Relaxed structures: CaY2O4

In CaY2O4, every Y atom was replaced by Al, Sc, In or La. Each began in the structure of CaY2O4, and the atoms and the lattice relaxed within its symmetry.

CaY2O4 (Fd-3m), relaxed in MS0 (VASP):
{"group": "Fd-3m", "origin": 2, "cell": {"a": 9.627}, "sites": [["Ca", "8a", 0.125, 0.125, 0.125], ["O", "32e", 0.0135, 0.0135, 0.7365], ["Y", "16d", 0, 0, 0.5]]}

CaAl2O4 (Fd-3m), relaxed in PBEsol (our DFT code):
{"group": "Fd-3m", "origin": 2, "cell": {"a": 8.448}, "sites": [["Al", "16d", 0, 0, 0.5], ["Ca", "8a", 0.125, 0.125, 0.125], ["O", "32e", 0.02, 0.02, 0.73]]}

CaAl2O4 (Fd-3m), relaxed in r2SCAN+D3(BJ) (our DFT code):
{"group": "Fd-3m", "origin": 2, "cell": {"a": 8.419}, "sites": [["Al", "16d", 0, 0, 0.5], ["Ca", "8a", 0.125, 0.125, 0.125], ["O", "32e", 0.0203, 0.0203, 0.7297]]}

CaAl2O4 (Fd-3m), relaxed in MS0 (VASP):
{"group": "Fd-3m", "origin": 2, "cell": {"a": 8.479}, "sites": [["Al", "16d", 0, 0, 0.5], ["Ca", "8a", 0.125, 0.125, 0.125], ["O", "32e", 0.0209, 0.0209, 0.7291]]}

CaSc2O4 (Fd-3m), relaxed in MS0 (VASP):
{"group": "Fd-3m", "origin": 2, "cell": {"a": 9.131}, "sites": [["Ca", "8a", 0.125, 0.125, 0.125], ["O", "32e", 0.0165, 0.0165, 0.7335], ["Sc", "16d", 0, 0, 0.5]]}

CaIn2O4 (Fd-3m), relaxed in r2SCAN+D3(BJ) (our DFT code):
{"group": "Fd-3m", "origin": 2, "cell": {"a": 9.253}, "sites": [["Ca", "8a", 0.125, 0.125, 0.125], ["In", "16d", 0, 0, 0.5], ["O", "32e", 0.0139, 0.0139, 0.7361]]}

CaIn2O4 (Fd-3m), relaxed in MS0 (VASP):
{"group": "Fd-3m", "origin": 2, "cell": {"a": 9.327}, "sites": [["Ca", "8a", 0.125, 0.125, 0.125], ["In", "16d", 0, 0, 0.5], ["O", "32e", 0.0144, 0.0144, 0.7356]]}

CaLa2O4 (Fd-3m), relaxed in r2SCAN+D3(BJ) (our DFT code):
{"group": "Fd-3m", "origin": 2, "cell": {"a": 10.11}, "sites": [["Ca", "8a", 0.125, 0.125, 0.125], ["La", "16d", 0, 0, 0.5], ["O", "32e", 0.0095, 0.0095, 0.7405]]}

CaLa2O4 (Fd-3m), relaxed in MS0 (VASP):
{"group": "Fd-3m", "origin": 2, "cell": {"a": 10.139}, "sites": [["Ca", "8a", 0.125, 0.125, 0.125], ["La", "16d", 0, 0, 0.5], ["O", "32e", 0.0106, 0.0106, 0.7394]]}

CaIn2O4 (Fd-3m), held on the lattice of CaY2O4, relaxed in r2SCAN (our DFT code):
{"group": "Fd-3m", "origin": 2, "cell": {"a": 9.601}, "sites": [["Ca", "8a", 0.125, 0.125, 0.125], ["In", "16d", 0, 0, 0.5], ["O", "32e", 0.0155, 0.0155, 0.7345]]}

CaIn2O4 (Fd-3m), held on the lattice of CaY2O4, relaxed in PBEsol (our DFT code):
{"group": "Fd-3m", "origin": 2, "cell": {"a": 9.541}, "sites": [["Ca", "8a", 0.125, 0.125, 0.125], ["In", "16d", 0, 0, 0.5], ["O", "32e", 0.0148, 0.0148, 0.7352]]}

CaIn2O4 (Fd-3m), held on the lattice of CaY2O4, relaxed in r2SCAN+D3(BJ) (our DFT code):
{"group": "Fd-3m", "origin": 2, "cell": {"a": 9.572}, "sites": [["Ca", "8a", 0.125, 0.125, 0.125], ["In", "16d", 0, 0, 0.5], ["O", "32e", 0.0154, 0.0154, 0.7346]]}

CaIn2O4 (Fd-3m), held on the lattice of CaY2O4, relaxed in MS0 (VASP):
{"group": "Fd-3m", "origin": 2, "cell": {"a": 9.627}, "sites": [["Ca", "8a", 0.125, 0.125, 0.125], ["In", "16d", 0, 0, 0.5], ["O", "32e", 0.0157, 0.0157, 0.7343]]}
